Cs2TlIrCl6 (Fm-3m)

The starting structure is a calculated one from the Open Quantum Materials Database.

VASP relaxed the cell in HSE06, with PBE PAW potentials (Cl, Cs_sv, Ir, Tl_d), a 450 eV cutoff, Gaussian smearing of 0.02 eV, 25% exact exchange screened at 0.2 1/Å. A copy was also relaxed with r2SCAN (VASP) and the machine-learned potential MACE-MPA-0.

Computing times, on virtual CPUs of a shared Intel Xeon server
Method | k-points | One run
HSE06 (VASP) | 4×4×4 | not given
r2SCAN (VASP) | 4×4×4 | not given
MS2 (GPAW) | 4×4×4 | 5.2 min on 2 CPUs
HSE12 (VASP) | 2×2×2 | not given
MACE-MPA-0 | n/a | under 1 s on 1 CPU
One run is the wall time to compute the 10-atom cell from scratch, at fixed geometry with those k-points, plus any analysis of its bands, orbitals and charges, which differs between methods.

Spin-orbit coupling is left out of the properties listed below, though the crystal holds Ir and Tl.

Band gap (eV): HSE06 gives 3.19, r2SCAN gives 2.03
Formation energy (eV/atom): HSE06 gives −1.372, r2SCAN gives −1.472, MACE-MPA-0 gives −1.353
Volume per atom (Å³): HSE06 gives 31.58, r2SCAN gives 30.73, MACE-MPA-0 gives 33.50
Bulk modulus (GPa): MACE-MPA-0 gives 21
Harmonic-mean electron mass (m_e): r2SCAN gives 0.443

In HSE06 the gap is indirect; the valence edge is mainly Ir d; the conduction edge is mainly Ir d. LDA in the program Quantum ESPRESSO disagrees on the volume per atom, giving 27.67 Å³.

At 0 K, PBEsol in the program VASP finds no imaginary vibration at the zone centre, though MACE-MPA-0 finds a vibration that is very soft or unstable.

The crystal is cubic (Fm-3m). Its primitive cell in POSCAR format:
Cs2TlIrCl6
1.0
0 5.4048 5.4048
5.4048 0 5.4048
5.4048 5.4048 0
Cl Cs Ir Tl
6 2 1 1
Direct
0.7181 0.2819 0.2819
0.2819 0.7181 0.7181
0.2819 0.7181 0.2819
0.7181 0.2819 0.7181
0.2819 0.2819 0.7181
0.7181 0.7181 0.2819
0.25 0.25 0.25
0.75 0.75 0.75
0.5 0.5 0.5
0 0 0